Relaxed structures: AuAg2In2

In AuAg2In2, every In atom was replaced by Ga, Sb, Pb or Bi. Each began in the structure of AuAg2In2, and the atoms and the lattice relaxed within its symmetry.

AuAg2In2 (Aea2), unstable to distortion according to a learned potential, relaxed in PBEsol (VASP):
{"group": "Aea2", "cell": {"a": 7.449, "b": 5.775, "c": 9.574}, "sites": [["Ag", "8b", 0.1714, 0.11, 0.3643], ["Au", "4a", 0, 0, 0.9825], ["In", "8b", 0.1734, 0.3687, 0.1244]]}

AuAg2In2 (Aea2), unstable to distortion according to a learned potential, relaxed in MS2 (GPAW):
{"group": "Aea2", "cell": {"a": 7.47, "b": 5.764, "c": 9.521}, "sites": [["Ag", "8b", 0.172, 0.1102, 0.3637], ["Au", "4a", 0, 0, 0.9853], ["In", "8b", 0.1735, 0.3706, 0.1236]]}

AuAg2Sb2 (Aea2), unstable to distortion according to a learned potential, relaxed in PBEsol (VASP):
{"group": "Aea2", "cell": {"a": 7.099, "b": 7.037, "c": 8.811}, "sites": [["Ag", "8b", 0.1554, 0.1341, 0.3646], ["Au", "4a", 0, 0, 0.0196], ["Sb", "8b", 0.1526, 0.3528, 0.1055]]}

AuAg2Bi2 (Cmce), unstable to distortion according to a learned potential, relaxed in MS2 (GPAW):
{"group": "Cmce", "cell": {"a": 10.495, "b": 8.595, "c": 5.001}, "sites": [["Ag", "8f", 0, 0.1678, 0.9827], ["Au", "4b", 0, 0, 0.5], ["Bi", "8e", 0.25, 0.1228, 0.25]]}

AuAg2Pb2 (Aea2), held on the lattice of AuAg2In2, relaxed in PBEsol (VASP):
{"group": "Aea2", "cell": {"a": 7.449, "b": 5.775, "c": 9.574}, "sites": [["Ag", "8b", 0.1636, 0.0947, 0.3738], ["Au", "4a", 0, 0, 0.9529], ["Pb", "8b", 0.1658, 0.3432, 0.1296]]}
